Relaxed structures: C4H7BrINTe2

Hydrostatic pressure was applied to C4H7BrINTe2. The atoms and the lattice relaxed at each pressure.

C4H7BrINTe2 (Cc), relaxed in r2SCAN+D4:
{"group": "Cc", "cell": {"a": 17.416, "b": 6.1, "c": 12.618, "beta": 130.51}, "sites": [["Br", "4a", 0.0568, 0.0529, 0.9149], ["C", "4a", 0.3188, 0.363, 0.8599], ["C", "4a", 0.3414, 0.1252, 0.7253], ["C", "4a", 0.4322, 0.0565, 0.9754], ["C", "4a", 0.4856, 0.1901, 0.1065], ["H", "4a", 0.0106, 0.4083, 0.6955], ["H", "4a", 0.0484, 0.2161, 0.6308], ["H", "4a", 0.2679, 0.1839, 0.6329], ["H", "4a", 0.341, 0.0532, 0.222], ["H", "4a", 0.3886, 0.078, 0.471], ["H", "4a", 0.4014, 0.1877, 0.728], ["H", "4a", 0.4853, 0.0139, 0.4661], ["I", "4a", 0.1566, 0.2002, 0.315], ["N", "4a", 0.3606, 0.1944, 0.8508], ["Te", "4a", 0.2162, 0.4308, 0.1893], ["Te", "4a", 0.3763, 0.424, 0.0637]]}

C4H7BrINTe2 (Cc), at 3 GPa, relaxed in HSE06:
{"group": "Cc", "cell": {"a": 16.777, "b": 5.906, "c": 12.131, "beta": 131.06}, "sites": [["Br", "4a", 0.0543, 0.05, 0.9192], ["C", "4a", 0.3162, 0.3569, 0.8537], ["C", "4a", 0.3443, 0.1117, 0.7213], ["C", "4a", 0.4311, 0.0399, 0.9787], ["C", "4a", 0.4857, 0.179, 0.1146], ["H", "4a", 0.0084, 0.4196, 0.7066], ["H", "4a", 0.0538, 0.2303, 0.6443], ["H", "4a", 0.2679, 0.1702, 0.6219], ["H", "4a", 0.3452, 0.0722, 0.2178], ["H", "4a", 0.3837, 0.0953, 0.4722], ["H", "4a", 0.4084, 0.1798, 0.7294], ["H", "4a", 0.487, 0.039, 0.4729], ["I", "4a", 0.1551, 0.2001, 0.3086], ["N", "4a", 0.3597, 0.181, 0.8481], ["Te", "4a", 0.2127, 0.4296, 0.1748], ["Te", "4a", 0.3739, 0.4273, 0.0632]]}

C4H7BrINTe2 (Cc), at 3 GPa, relaxed in PBEsol:
{"group": "Cc", "cell": {"a": 16.192, "b": 5.887, "c": 11.844, "beta": 130.97}, "sites": [["Br", "4a", 0.0516, 0.0436, 0.9215], ["C", "4a", 0.3137, 0.3572, 0.8484], ["C", "4a", 0.3478, 0.1053, 0.7202], ["C", "4a", 0.4292, 0.0346, 0.981], ["C", "4a", 0.4864, 0.1788, 0.1181], ["H", "4a", 0.0097, 0.4143, 0.7152], ["H", "4a", 0.058, 0.2316, 0.6475], ["H", "4a", 0.2693, 0.1661, 0.6151], ["H", "4a", 0.3486, 0.0815, 0.216], ["H", "4a", 0.3767, 0.096, 0.4741], ["H", "4a", 0.4171, 0.1744, 0.7331], ["H", "4a", 0.4872, 0.0559, 0.4774], ["I", "4a", 0.1501, 0.1991, 0.3061], ["N", "4a", 0.3589, 0.1747, 0.846], ["Te", "4a", 0.2121, 0.4243, 0.1661], ["Te", "4a", 0.3712, 0.4366, 0.0611]]}

C4H7BrINTe2 (Cc), at 3 GPa, relaxed in r2SCAN:
{"group": "Cc", "cell": {"a": 16.663, "b": 5.875, "c": 12.104, "beta": 130.72}, "sites": [["Br", "4a", 0.0517, 0.0472, 0.9196], ["C", "4a", 0.315, 0.3532, 0.8515], ["C", "4a", 0.3467, 0.1042, 0.7221], ["C", "4a", 0.4313, 0.0343, 0.9795], ["C", "4a", 0.4847, 0.176, 0.1145], ["H", "4a", 0.0066, 0.4214, 0.7064], ["H", "4a", 0.0531, 0.2322, 0.6444], ["H", "4a", 0.2696, 0.1577, 0.622], ["H", "4a", 0.3508, 0.0803, 0.2219], ["H", "4a", 0.3836, 0.1019, 0.4729], ["H", "4a", 0.4104, 0.1773, 0.73], ["H", "4a", 0.4881, 0.0443, 0.4743], ["I", "4a", 0.1532, 0.1972, 0.3077], ["N", "4a", 0.3599, 0.1751, 0.8476], ["Te", "4a", 0.212, 0.4327, 0.1725], ["Te", "4a", 0.3709, 0.4271, 0.06]]}

C4H7BrINTe2 (Cc), at 3 GPa, relaxed in r2SCAN+D4:
{"group": "Cc", "cell": {"a": 16.535, "b": 5.847, "c": 12.006, "beta": 130.84}, "sites": [["Br", "4a", 0.0509, 0.0447, 0.9201], ["C", "4a", 0.3142, 0.3521, 0.8498], ["C", "4a", 0.3474, 0.1008, 0.7214], ["C", "4a", 0.431, 0.0316, 0.9803], ["C", "4a", 0.485, 0.175, 0.1161], ["H", "4a", 0.0067, 0.4213, 0.7091], ["H", "4a", 0.0543, 0.234, 0.6465], ["H", "4a", 0.2699, 0.1539, 0.6196], ["H", "4a", 0.352, 0.0845, 0.2217], ["H", "4a", 0.3825, 0.104, 0.4739], ["H", "4a", 0.4122, 0.1747, 0.7306], ["H", "4a", 0.4881, 0.0495, 0.4757], ["I", "4a", 0.1525, 0.1972, 0.3063], ["N", "4a", 0.3595, 0.1723, 0.8469], ["Te", "4a", 0.2111, 0.4323, 0.1692], ["Te", "4a", 0.3705, 0.4288, 0.0597]]}

C4H7BrINTe2 (Cc), at 6 GPa, relaxed in HSE06:
{"group": "Cc", "cell": {"a": 16.199, "b": 5.782, "c": 11.724, "beta": 131.31}, "sites": [["Br", "4a", 0.05, 0.0393, 0.9223], ["C", "4a", 0.3124, 0.3509, 0.8464], ["C", "4a", 0.3481, 0.097, 0.7191], ["C", "4a", 0.4295, 0.028, 0.9823], ["C", "4a", 0.4873, 0.1767, 0.1204], ["H", "4a", 0.0114, 0.4157, 0.7184], ["H", "4a", 0.0578, 0.2339, 0.6487], ["H", "4a", 0.2707, 0.1573, 0.6129], ["H", "4a", 0.3489, 0.0905, 0.2156], ["H", "4a", 0.3784, 0.1022, 0.4775], ["H", "4a", 0.4176, 0.1661, 0.7347], ["H", "4a", 0.4861, 0.0636, 0.4781], ["I", "4a", 0.1516, 0.2003, 0.3034], ["N", "4a", 0.358, 0.1684, 0.8449], ["Te", "4a", 0.2084, 0.4307, 0.1614], ["Te", "4a", 0.3714, 0.4342, 0.061]]}

C4H7BrINTe2 (Cc), at 6 GPa, relaxed in PBEsol:
{"group": "Cc", "cell": {"a": 15.759, "b": 5.786, "c": 11.474, "beta": 131.51}, "sites": [["Br", "4a", 0.0472, 0.0316, 0.9242], ["C", "4a", 0.309, 0.3507, 0.84], ["C", "4a", 0.3509, 0.0912, 0.7179], ["C", "4a", 0.4279, 0.0255, 0.9848], ["C", "4a", 0.4884, 0.178, 0.1246], ["H", "4a", 0.0119, 0.4089, 0.7269], ["H", "4a", 0.0629, 0.2354, 0.6546], ["H", "4a", 0.2715, 0.1516, 0.6055], ["H", "4a", 0.353, 0.0987, 0.2151], ["H", "4a", 0.3729, 0.1017, 0.4795], ["H", "4a", 0.425, 0.1629, 0.7387], ["H", "4a", 0.4863, 0.074, 0.4821], ["I", "4a", 0.1472, 0.2015, 0.3006], ["N", "4a", 0.3561, 0.1623, 0.8421], ["Te", "4a", 0.2074, 0.4258, 0.1516], ["Te", "4a", 0.37, 0.4443, 0.059]]}

C4H7BrINTe2 (Cc), at 6 GPa, relaxed in r2SCAN:
{"group": "Cc", "cell": {"a": 16.166, "b": 5.786, "c": 11.716, "beta": 131.28}, "sites": [["Br", "4a", 0.0488, 0.0348, 0.9228], ["C", "4a", 0.3111, 0.348, 0.8439], ["C", "4a", 0.35, 0.0913, 0.7198], ["C", "4a", 0.4291, 0.0244, 0.9832], ["C", "4a", 0.4871, 0.1753, 0.1207], ["H", "4a", 0.0109, 0.415, 0.7191], ["H", "4a", 0.0577, 0.2356, 0.6488], ["H", "4a", 0.273, 0.1507, 0.6127], ["H", "4a", 0.3515, 0.0959, 0.2175], ["H", "4a", 0.3771, 0.1032, 0.4783], ["H", "4a", 0.4202, 0.161, 0.737], ["H", "4a", 0.4854, 0.0692, 0.4791], ["I", "4a", 0.1503, 0.199, 0.3024], ["N", "4a", 0.3576, 0.1638, 0.8442], ["Te", "4a", 0.208, 0.4321, 0.1589], ["Te", "4a", 0.3698, 0.4342, 0.0587]]}

C4H7BrINTe2 (Cc), at 6 GPa, relaxed in r2SCAN+D4:
{"group": "Cc", "cell": {"a": 16.073, "b": 5.764, "c": 11.636, "beta": 131.45}, "sites": [["Br", "4a", 0.0482, 0.0329, 0.923], ["C", "4a", 0.3103, 0.3473, 0.8422], ["C", "4a", 0.3507, 0.0893, 0.7192], ["C", "4a", 0.4287, 0.0228, 0.9839], ["C", "4a", 0.4874, 0.1749, 0.1224], ["H", "4a", 0.0109, 0.4144, 0.7217], ["H", "4a", 0.0589, 0.237, 0.6512], ["H", "4a", 0.2729, 0.1473, 0.6105], ["H", "4a", 0.3536, 0.0986, 0.2185], ["H", "4a", 0.376, 0.104, 0.4791], ["H", "4a", 0.4215, 0.1613, 0.7376], ["H", "4a", 0.4851, 0.0729, 0.48], ["I", "4a", 0.1499, 0.1985, 0.3011], ["N", "4a", 0.3571, 0.1619, 0.8433], ["Te", "4a", 0.2069, 0.4325, 0.1553], ["Te", "4a", 0.3694, 0.4363, 0.058]]}

C4H7BrINTe2 (Cc), at 9 GPa, relaxed in HSE06:
{"group": "Cc", "cell": {"a": 15.805, "b": 5.716, "c": 11.436, "beta": 131.7}, "sites": [["Br", "4a", 0.0474, 0.03, 0.9239], ["C", "4a", 0.309, 0.3468, 0.8399], ["C", "4a", 0.3509, 0.0864, 0.7179], ["C", "4a", 0.4277, 0.0218, 0.9853], ["C", "4a", 0.4894, 0.1775, 0.1249], ["H", "4a", 0.0146, 0.4089, 0.7278], ["H", "4a", 0.0616, 0.2354, 0.6516], ["H", "4a", 0.2724, 0.1454, 0.606], ["H", "4a", 0.3534, 0.103, 0.2163], ["H", "4a", 0.3733, 0.1007, 0.4819], ["H", "4a", 0.4239, 0.1581, 0.739], ["H", "4a", 0.4836, 0.0812, 0.4814], ["I", "4a", 0.1488, 0.202, 0.2993], ["N", "4a", 0.3559, 0.1593, 0.842], ["Te", "4a", 0.2051, 0.4304, 0.1507], ["Te", "4a", 0.3706, 0.4398, 0.0592]]}

C4H7BrINTe2 (Cc), at 9 GPa, relaxed in PBEsol:
{"group": "Cc", "cell": {"a": 15.377, "b": 5.746, "c": 11.164, "beta": 131.87}, "sites": [["Br", "4a", 0.0438, 0.0223, 0.926], ["C", "4a", 0.3044, 0.346, 0.8312], ["C", "4a", 0.3548, 0.0782, 0.7177], ["C", "4a", 0.4251, 0.0218, 0.988], ["C", "4a", 0.4913, 0.182, 0.129], ["H", "4a", 0.0173, 0.396, 0.7379], ["H", "4a", 0.067, 0.2357, 0.655], ["H", "4a", 0.2748, 0.1346, 0.5981], ["H", "4a", 0.3594, 0.1127, 0.2188], ["H", "4a", 0.3662, 0.0919, 0.4861], ["H", "4a", 0.433, 0.1526, 0.7459], ["H", "4a", 0.4807, 0.0936, 0.4851], ["I", "4a", 0.1443, 0.2056, 0.2964], ["N", "4a", 0.3528, 0.153, 0.8379], ["Te", "4a", 0.2028, 0.4272, 0.138], ["Te", "4a", 0.3699, 0.4532, 0.056]]}

C4H7BrINTe2 (Cc), at 9 GPa, relaxed in r2SCAN:
{"group": "Cc", "cell": {"a": 15.798, "b": 5.732, "c": 11.434, "beta": 131.78}, "sites": [["Br", "4a", 0.0463, 0.0261, 0.9245], ["C", "4a", 0.3073, 0.3442, 0.8371], ["C", "4a", 0.3527, 0.0818, 0.7185], ["C", "4a", 0.4273, 0.0193, 0.9862], ["C", "4a", 0.4894, 0.1771, 0.1253], ["H", "4a", 0.0148, 0.4068, 0.7288], ["H", "4a", 0.0617, 0.2368, 0.6517], ["H", "4a", 0.2747, 0.1394, 0.6053], ["H", "4a", 0.3558, 0.1069, 0.2183], ["H", "4a", 0.3721, 0.0998, 0.4831], ["H", "4a", 0.4265, 0.1537, 0.742], ["H", "4a", 0.4826, 0.0859, 0.4825], ["I", "4a", 0.148, 0.2007, 0.2985], ["N", "4a", 0.3551, 0.1553, 0.8409], ["Te", "4a", 0.2043, 0.4318, 0.1475], ["Te", "4a", 0.369, 0.44, 0.0569]]}

C4H7BrINTe2 (Cc), at 9 GPa, relaxed in r2SCAN+D4:
{"group": "Cc", "cell": {"a": 15.702, "b": 5.721, "c": 11.355, "beta": 131.86}, "sites": [["Br", "4a", 0.0457, 0.0239, 0.9245], ["C", "4a", 0.3064, 0.3436, 0.8352], ["C", "4a", 0.3534, 0.0791, 0.7183], ["C", "4a", 0.4266, 0.0187, 0.987], ["C", "4a", 0.4902, 0.1783, 0.1266], ["H", "4a", 0.0162, 0.4035, 0.7318], ["H", "4a", 0.0627, 0.2365, 0.652], ["H", "4a", 0.2749, 0.1351, 0.6037], ["H", "4a", 0.3577, 0.1099, 0.2196], ["H", "4a", 0.3705, 0.0971, 0.4847], ["H", "4a", 0.4279, 0.1524, 0.7426], ["H", "4a", 0.4811, 0.0909, 0.4831], ["I", "4a", 0.1474, 0.2013, 0.2974], ["N", "4a", 0.3546, 0.1538, 0.8401], ["Te", "4a", 0.2032, 0.4318, 0.1441], ["Te", "4a", 0.3691, 0.4427, 0.0563]]}
